Relaxed structures: GaAlN2

One point defect at a time was put into strained GaAlN2: N vacancy (next to 1 Al and 3 Ga); Al vacancy; Al-on-Ga antisite. The perfect cell has 36 atoms. Its lattice was held, and the atoms relaxed.

GaAlN2 (P3m1), under +0.5% of biaxial strain in the (0001) plane, relaxed in PBEsol (VASP):
{"group": "P3m1", "cell": {"a": 3.162, "c": 5.083}, "sites": [["Al", "1b", "1/3", "2/3", 0.9965], ["Ga", "1a", 0, 0, 0.4986], ["N", "1a", 0, 0, 0.8846], ["N", "1b", "1/3", "2/3", 0.3703]]}

A neutral N vacancy (next to 1 Al and 3 Ga) in GaAlN2 (P3m1), under +0.5% of biaxial strain in the (0001) plane, 36-atom cell, spin-polarized, relaxed in PBEsol (VASP):
{"group": "R3m", "cell": {"a": 9.485, "c": 15.248}, "sites": [["Al", "3a", 0, 0, 0.1085], ["Al", "3a", 0, 0, 0.4438], ["Al", "3a", 0, 0, 0.7769], ["Al", "18c", 0.0009, 0.3341, 0.1101], ["Ga", "9b", 0.2116, 0.1058, 0.2752], ["Ga", "9b", 0.222, 0.111, 0.9439], ["Ga", "9b", 0.2222, 0.4443, 0.2777], ["N", "3a", 0, 0, 0.5684], ["N", "3a", 0, 0, 0.9017], ["N", "9b", 0.2213, 0.1106, 0.4054], ["N", "9b", 0.2216, 0.1108, 0.0737], ["N", "9b", 0.2222, 0.1111, 0.7398], ["N", "18c", 0.0001, 0.3326, 0.2348]]}

A neutral Al vacancy in GaAlN2 (P3m1), under +0.5% of biaxial strain in the (0001) plane, 36-atom cell, spin-polarized, relaxed in PBEsol (VASP):
{"group": "R3m", "cell": {"a": 9.485, "c": 15.248}, "sites": [["Al", "3a", 0, 0, 0.1097], ["Al", "3a", 0, 0, 0.7753], ["Al", "18c", 0.0002, 0.3309, 0.7774], ["Ga", "9b", 0.2204, 0.4407, 0.276], ["Ga", "9b", 0.2213, 0.1106, 0.2775], ["Ga", "9b", 0.2219, 0.111, 0.9444], ["N", "3a", 0, 0, 0.2347], ["N", "3a", 0, 0, 0.583], ["N", "3a", 0, 0, 0.9007], ["N", "9b", 0.2083, 0.4167, 0.068], ["N", "9b", 0.2222, 0.4444, 0.7393], ["N", "9b", 0.2222, 0.1111, 0.7393], ["N", "18c", 0, 0.3326, 0.9009]]}

A neutral Al-on-Ga antisite in GaAlN2 (P3m1), under +0.5% of biaxial strain in the (0001) plane, 36-atom cell, relaxed in PBEsol (VASP):
{"group": "R3m", "cell": {"a": 9.485, "c": 15.248}, "sites": [["Al", "3a", 0, 0, 0.1659], ["Al", "9b", 0.1107, 0.2215, 0.3315], ["Al", "9b", 0.1109, 0.2218, 0.9995], ["Al", "9b", 0.1111, 0.2222, 0.6656], ["Ga", "3a", 0, 0, 0.4995], ["Ga", "3a", 0, 0, 0.8331], ["Ga", "18c", 0.0005, 0.3339, 0.8328], ["N", "3a", 0, 0, 0.2915], ["N", "3a", 0, 0, 0.6281], ["N", "3a", 0, 0, 0.9617], ["N", "9b", 0.1087, 0.2174, 0.1246], ["N", "9b", 0.111, 0.2221, 0.4564], ["N", "9b", 0.111, 0.2221, 0.7901], ["N", "18c", 0.0001, 0.3331, 0.9617]]}
